Relaxed structures: Sr8AuN4

In Sr8AuN4, one Sr atom in 16 (site 1 of 2) was replaced by Ba or La. All runs used one cell of 26 atoms, in which the atoms and the lattice relaxed.

Sr8AuN4 (R-3m), relaxed in BEEF-vdW (VASP):
{"group": "R-3m", "cell": {"a": 7.801, "c": 21.872}, "sites": [["Au", "3a", 0, 0, 0], ["N", "3b", 0, 0, 0.5], ["N", "9d", 0, 0.5, 0.5], ["Sr", "6c", 0, 0, 0.2292], ["Sr", "18h", 0.0009, 0.5004, 0.2295]]}

Ba substituting for Sr (site 1 of 2) in Sr8AuN4 (R-3m), 1 in 16, relaxed in r2SCAN (VASP):
{"group": "R3m", "cell": {"a": 7.731, "c": 43.405}, "sites": [["Au", "3a", 0, 0, 0.0001], ["Au", "3a", 0, 0, 0.5003], ["Ba", "3a", 0, 0, 0.8825], ["N", "3a", 0, 0, 0.2503], ["N", "3a", 0, 0, 0.75], ["N", "9b", 0.0023, 0.5011, 0.2505], ["N", "9b", 0.1668, 0.3336, 0.083], ["Sr", "3a", 0, 0, 0.1143], ["Sr", "3a", 0, 0, 0.3851], ["Sr", "3a", 0, 0, 0.6153], ["Sr", "9b", 0, 0.5, 0.3851], ["Sr", "9b", 0.0003, 0.5001, 0.6153], ["Sr", "9b", 0.0016, 0.5008, 0.1144], ["Sr", "9b", 0.1671, 0.3342, 0.2191]]}

Ba substituting for Sr (site 1 of 2) in Sr8AuN4 (R-3m), 1 in 16, relaxed in PBEsol (VASP):
{"group": "R3m", "cell": {"a": 7.644, "c": 42.889}, "sites": [["Au", "3a", 0, 0, 0.4997], ["Au", "3a", 0, 0, 0.9999], ["Ba", "3a", 0, 0, 0.1177], ["N", "3a", 0, 0, 0.2499], ["N", "3a", 0, 0, 0.7497], ["N", "9b", 0.0003, 0.5001, 0.2503], ["N", "9b", 0.1675, 0.3351, 0.0829], ["Sr", "3a", 0, 0, 0.3845], ["Sr", "3a", 0, 0, 0.6153], ["Sr", "3a", 0, 0, 0.8853], ["Sr", "9b", 0.0007, 0.5003, 0.1146], ["Sr", "9b", 0.1667, 0.3333, 0.9485], ["Sr", "9b", 0.1668, 0.3335, 0.7178], ["Sr", "9b", 0.1675, 0.3349, 0.2186]]}

Ba substituting for Sr (site 1 of 2) in Sr8AuN4 (R-3m), 1 in 16, relaxed in BEEF-vdW (VASP):
{"group": "R3m", "cell": {"a": 7.816, "c": 43.867}, "sites": [["Au", "3a", 0, 0, 0.0001], ["Au", "3a", 0, 0, 0.5003], ["Ba", "3a", 0, 0, 0.8825], ["N", "3a", 0, 0, 0.2504], ["N", "3a", 0, 0, 0.7499], ["N", "9b", 0.0023, 0.5011, 0.2505], ["N", "9b", 0.1668, 0.3336, 0.083], ["Sr", "3a", 0, 0, 0.1144], ["Sr", "3a", 0, 0, 0.3849], ["Sr", "3a", 0, 0, 0.6154], ["Sr", "9b", 0.0007, 0.5004, 0.1142], ["Sr", "9b", 0.001, 0.5005, 0.3851], ["Sr", "9b", 0.1667, 0.3334, 0.2193], ["Sr", "9b", 0.167, 0.334, 0.9485]]}

La substituting for Sr (site 1 of 2) in Sr8AuN4 (R-3m), 1 in 16, relaxed in r2SCAN (VASP):
{"group": "R3m", "cell": {"a": 7.709, "c": 42.866}, "sites": [["Au", "3a", 0, 0, 0.0001], ["Au", "3a", 0, 0, 0.4995], ["La", "3a", 0, 0, 0.1116], ["N", "3a", 0, 0, 0.25], ["N", "3a", 0, 0, 0.7496], ["N", "9b", 0.0002, 0.5001, 0.2502], ["N", "9b", 0.0179, 0.5089, 0.7515], ["Sr", "3a", 0, 0, 0.3857], ["Sr", "3a", 0, 0, 0.6152], ["Sr", "3a", 0, 0, 0.8855], ["Sr", "9b", 0.0004, 0.5002, 0.885], ["Sr", "9b", 0.0073, 0.5036, 0.3825], ["Sr", "9b", 0.1675, 0.335, 0.9488], ["Sr", "9b", 0.17, 0.34, 0.4496]]}

La substituting for Sr (site 1 of 2) in Sr8AuN4 (R-3m), 1 in 16, relaxed in PBEsol (VASP):
{"group": "R3m", "cell": {"a": 7.624, "c": 42.414}, "sites": [["Au", "3a", 0, 0, 0.5004], ["Au", "3a", 0, 0, 0], ["La", "3a", 0, 0, 0.8877], ["N", "3a", 0, 0, 0.2503], ["N", "3a", 0, 0, 0.7501], ["N", "9b", 0.1667, 0.3334, 0.0833], ["N", "9b", 0.176, 0.352, 0.5816], ["Sr", "3a", 0, 0, 0.115], ["Sr", "3a", 0, 0, 0.3846], ["Sr", "3a", 0, 0, 0.6145], ["Sr", "9b", 0.0014, 0.5007, 0.3844], ["Sr", "9b", 0.0066, 0.5033, 0.8835], ["Sr", "9b", 0.1668, 0.3336, 0.4487], ["Sr", "9b", 0.17, 0.3399, 0.9509]]}

La substituting for Sr (site 1 of 2) in Sr8AuN4 (R-3m), 1 in 16, relaxed in BEEF-vdW (VASP):
{"group": "R3m", "cell": {"a": 7.795, "c": 43.276}, "sites": [["Au", "3a", 0, 0, 0.5004], ["Au", "3a", 0, 0, 0.9999], ["La", "3a", 0, 0, 0.8886], ["N", "3a", 0, 0, 0.2503], ["N", "3a", 0, 0, 0.75], ["N", "9b", 0.1667, 0.3334, 0.0832], ["N", "9b", 0.176, 0.352, 0.5817], ["Sr", "3a", 0, 0, 0.1146], ["Sr", "3a", 0, 0, 0.3847], ["Sr", "3a", 0, 0, 0.6147], ["Sr", "9b", 0.0024, 0.5012, 0.3847], ["Sr", "9b", 0.008, 0.504, 0.8838], ["Sr", "9b", 0.1673, 0.3345, 0.4482], ["Sr", "9b", 0.1709, 0.3419, 0.9507]]}
